Monoclinic Be2Zn2SeS3 from first principles

Be2Zn2SeS3 was derived from MgZnSe2 (I-42d) by replacing 75% of the Se by S in an ordered pattern, then replacing Mg by Be.

How was it computed?
r2SCAN: meta-GGA DFT, gave the structure
HSE06: hybrid DFT, at the r2SCAN geometry
PBEsol: plane-wave DFT, relaxed for itself

Computing times, on virtual CPUs of a shared AMD EPYC server
Method | k-points | One run
r2SCAN | 6×6×6 | 68 s on 1 CPU
PBEsol | 6×6×6 | 51 s on 1 CPU
r2SCAN+D3(BJ) | 6×6×6 | 34 s on 1 CPU
DSH | 3×3×3 | 41 s on 1 CPU
HSE06 | 3×3×3 | 43 s on 1 CPU
One run is the wall time to compute the 8-atom cell from scratch, at fixed geometry with those k-points, plus any analysis of its bands, orbitals and charges, which differs between methods. One run of DSH leaves out the run for its permittivity. Semilocal runs correct the energies, forces and stresses of HSE06 for a coarse k-mesh, and a single run's time leaves them out.

The formation energy's elemental references include the S8 molecule. The HSE06 k-mesh is coarse, which can put its gap about 0.05 eV off.

Where are the atoms?
The crystal is monoclinic (C2). Its primitive cell in POSCAR format:
Be2Zn2SeS3
1.0
-2.6097 2.5935 5.1231
2.6097 -2.6328 5.1432
2.6097 2.6328 -5.1432
Be Zn S Se
2 2 3 1
Direct
0.7445 0.2459 0.4828
0.0055 0.9883 0.0014
0.2604 0.7621 0.5167
0.4896 0.5063 0.0018
0.6586 0.6237 0.5324
0.375 0.9081 0.0331
0.0914 0.1238 0.4651
0.875 0.3418 0.9668

What does the calculation predict?
Property | Method and value
Band gap (eV) | r2SCAN gives 3.33, HSE06 gives 3.87, PBEsol gives 2.74
Formation energy (eV/atom) | r2SCAN gives −1.045, PBEsol gives −0.897
Volume per atom (Å³) | r2SCAN gives 17.50, PBEsol gives 17.17
Mean static permittivity | r2SCAN gives 8.2, PBEsol gives 8.6
Bulk modulus (GPa) | PBEsol gives 83
Harmonic-mean electron mass (m_e) | r2SCAN gives 0.379, HSE06 gives 0.366, PBEsol gives 0.371

In r2SCAN the gap is direct; the valence edge is mainly S p and Se p.

What is known of its stability?
At 0 K, r2SCAN finds no imaginary vibration at the zone centre.